Relaxed structures: HfAuGa

Films of HfAuGa with (11-20) faces were cut to different thicknesses. Each has the bulk's composition, and bare surfaces. The in-plane lattice was held at the bulk's, and all atoms relaxed.

HfAuGa (P-6m2), relaxed in PBE (GPAW):
{"group": "P-6m2", "cell": {"a": 4.481, "c": 6.31}, "sites": [["Au", "2h", "1/3", "2/3", 0.259], ["Ga", "2i", "2/3", "1/3", 0.2341], ["Hf", "1a", 0, 0, 0], ["Hf", "1b", 0, 0, 0.5]]}

The (11-20) surface of HfAuGa (P-6m2), 4.5 Å film, relaxed in PBE (GPAW):
12
Lattice="6.3089 0 0 0 7.7607 0 0 0 15.2292" pbc="T T F"
Ga 1.577 6.272 6.22
Ga 4.732 6.272 6.22
Au 1.577 1.488 6.341
Au 4.732 1.488 6.341
Hf 0 3.881 6.978
Hf 3.154 3.881 6.978
Hf 0 0.001 8.252
Hf 3.154 0.001 8.252
Au 1.577 5.368 8.888
Au 4.732 5.368 8.888
Ga 1.577 2.392 9.01
Ga 4.732 2.392 9.01

The (11-20) surface of HfAuGa (P-6m2), 6.7 Å film, relaxed in PBE (GPAW):
18
Lattice="6.3089 0 0 0 7.7607 0 0 0 17.4584" pbc="T T F"
Ga 1.577 6.359 6.198
Ga 4.732 6.359 6.198
Au 1.577 1.247 6.488
Au 4.732 1.247 6.488
Hf 0 3.879 6.665
Hf 3.154 3.879 6.665
Hf 0 0.066 8.729
Hf 3.154 0.066 8.729
Ga 1.577 2.655 8.729
Ga 4.732 2.655 8.729
Au 1.577 5.352 8.729
Au 4.732 5.352 8.729
Hf 0 3.879 10.793
Hf 3.154 3.879 10.793
Au 1.577 1.247 10.97
Au 4.732 1.247 10.97
Ga 1.577 6.359 11.261
Ga 4.732 6.359 11.261

The (11-20) surface of HfAuGa (P-6m2), 8.9 Å film, relaxed in PBE (GPAW):
24
Lattice="6.3089 0 0 0 7.7607 0 0 0 19.6876" pbc="T T F"
Ga 1.562 6.327 6.229
Ga 4.747 6.327 6.229
Au 1.604 1.338 6.375
Au 4.705 1.338 6.375
Hf 0 3.858 6.618
Hf 3.154 3.855 6.638
Hf 0 0.03 8.452
Hf 3.154 0.035 8.514
Au 1.619 5.216 8.746
Au 4.69 5.216 8.746
Ga 1.464 2.632 8.78
Ga 4.845 2.632 8.78
Au 1.619 1.336 10.942
Au 4.69 1.336 10.942
Ga 1.464 6.512 10.907
Ga 4.845 6.512 10.907
Hf 0 3.911 11.236
Hf 3.154 3.915 11.174
Hf 3.154 7.735 13.05
Hf 0 7.738 13.07
Au 1.604 5.218 13.313
Au 4.705 5.218 13.313
Ga 1.562 2.446 13.459
Ga 4.747 2.446 13.459
